Crystal record: C34H54Se2 (P-1)

C34H54Se2 was modelled from C34H54S2 (P-1) by replacing S by Se. The last HSE06+D3 run on this cell left a force of 0.11 eV/Å, so it isn't at rest in the electronic state that this run found.

HSE06+D3: hybrid DFT (VASP), gave the structure
rVV10: plane-wave DFT (our DFT code), relaxed for itself

Computing times, on virtual CPUs of a shared AMD EPYC server
Method | k-points | One run
HSE06+D3 (VASP) | 4×3×1 | not given
rVV10 (our DFT code) | 5×4×1 | 2 min on 2 CPUs
r2SCAN+D3(BJ) (our DFT code) | 5×4×1 | 2 min on 2 CPUs
HISS (our DFT code) | 4×3×1 | 2.4 min on 4 CPUs
One run is the wall time to compute the 90-atom cell from scratch, at fixed geometry with those k-points, plus any analysis of its bands, orbitals and charges, which differs between methods. Semilocal runs correct the energies, forces and stresses of HSE06+D3 (VASP) and HISS (our DFT code) for a coarse k-mesh, and a single run's time leaves them out.

The formation energy's elemental references include diamond-cubic C. HSE06+D3 (VASP): In tests on layered crystals, this functional mostly had a layer's own lattice within 1%, but put the layers 2 to 3% too far apart. The HSE06+D3 k-mesh is coarse, which can put its gap about 0.05 eV off.

The crystal is triclinic (P-1). Its primitive cell in POSCAR format:
C34H54Se2
1.0
4.0917 0.0412 0.0407
0.8606 6.0227 -0.0478
0.978 2.3495 30.5335
H C Se
54 34 2
Direct
0.7583 0.1012 0.4979
0.2417 0.8988 0.5021
0.9487 0.1327 0.58
0.0513 0.8673 0.42
0.0987 0.5239 0.6588
0.9013 0.4761 0.3412
0.7244 0.4389 0.677
0.2756 0.5611 0.323
0.9503 0.0482 0.6553
0.0497 0.9518 0.3447
0.3292 0.1399 0.6421
0.6708 0.8601 0.3579
0.9836 0.1556 0.7324
0.0164 0.8444 0.2676
0.3686 0.2383 0.7194
0.6314 0.7617 0.2806
0.2066 0.7685 0.7128
0.7934 0.2315 0.2872
0.5924 0.8502 0.6998
0.4076 0.1498 0.3002
0.6364 0.9482 0.7768
0.3636 0.0518 0.2232
0.2472 0.8725 0.79
0.7528 0.1275 0.21
0.4558 0.4821 0.7713
0.5442 0.5179 0.2287
0.8447 0.5567 0.7573
0.1553 0.4433 0.2427
0.5064 0.5879 0.848
0.4936 0.4121 0.152
0.8976 0.6582 0.834
0.1024 0.3418 0.166
0.7029 0.1952 0.8299
0.2971 0.8048 0.1701
0.0941 0.2644 0.8154
0.9059 0.7356 0.1846
0.7638 0.3061 0.9062
0.2362 0.6939 0.0938
0.1576 0.37 0.8914
0.8424 0.63 0.1086
0.9466 0.9096 0.8893
0.0534 0.0904 0.1107
0.3407 0.9722 0.8742
0.6593 0.0278 0.1258
0.0111 0.0306 0.9646
0.9889 0.9694 0.0354
0.4089 0.0846 0.9496
0.5911 0.9154 0.0504
0.4418 0.7136 0.9897
0.5582 0.2864 0.0103
0.1796 0.6261 0.9524
0.8204 0.3739 0.0476
0.5788 0.6782 0.935
0.4212 0.3218 0.065
0.4812 0.3857 0.4635
0.5188 0.6143 0.5365
0.6472 0.2741 0.4988
0.3528 0.7259 0.5012
0.668 0.389 0.5361
0.332 0.611 0.4639
0.8261 0.3032 0.576
0.1739 0.6968 0.424
0.8072 0.4451 0.6082
0.1928 0.5549 0.3918
0.9323 0.4037 0.6534
0.0677 0.5963 0.3466
0.1086 0.1683 0.6635
0.8914 0.8317 0.3365
0.2044 0.122 0.711
0.7956 0.878 0.289
0.3715 0.8843 0.7212
0.6285 0.1157 0.2788
0.4673 0.8348 0.7687
0.5327 0.1652 0.2313
0.6266 0.5954 0.779
0.3734 0.4046 0.221
0.724 0.5467 0.8264
0.276 0.4533 0.1736
0.8777 0.3066 0.8371
0.1223 0.6934 0.1629
0.9796 0.2604 0.8844
0.0204 0.7396 0.1156
0.1254 0.0194 0.8959
0.8746 0.9806 0.1041
0.226 0.9774 0.9433
0.774 0.0226 0.0567
0.3638 0.736 0.9558
0.6362 0.264 0.0442
0.5784 0.7281 0.5904
0.4216 0.2719 0.4096

Band gap (eV): HSE06+D3 gives 3.46, rVV10 gives 2.41
Formation energy (eV/atom): rVV10 gives −0.170
Volume per atom (Å³): HSE06+D3 gives 8.35, rVV10 gives 8.17
Harmonic-mean hole mass (m_e): HSE06+D3 gives 3.14, rVV10 gives 2.78

In HSE06+D3 the gap is nearly direct.